Relaxed structures: MgO2

Shear strain was applied to MgO2 between [1-100] and [0001]. The strain is the decrease of the right angle between them, in hundredths of a radian. Only the atoms relaxed in the strained cells.

MgO2 (R-3m), +1.8% shear strain between [1-100] and [0001], relaxed in PBE (Quantum ESPRESSO):
{"group": "C2/m", "cell": {"a": 5.547, "b": 3.203, "c": 3.915, "beta": 117.15}, "sites": [["Mg", "2a", 0, 0, 0], ["O", "4i", 0.0726, 0.5, 0.7133]]}

MgO2 (R-3m), +3.6% shear strain between [1-100] and [0001], relaxed in PBE (Quantum ESPRESSO):
{"group": "C2/m", "cell": {"a": 5.548, "b": 3.203, "c": 3.886, "beta": 116.33}, "sites": [["Mg", "2a", 0, 0, 0], ["O", "4i", 0.074, 0.5, 0.7131]]}

MgO2 (R-3m), +5.4% shear strain between [1-100] and [0001], relaxed in PBE (Quantum ESPRESSO):
{"group": "C2/m", "cell": {"a": 5.549, "b": 3.203, "c": 3.857, "beta": 115.52}, "sites": [["Mg", "2a", 0, 0, 0], ["O", "4i", 0.0754, 0.5, 0.7129]]}
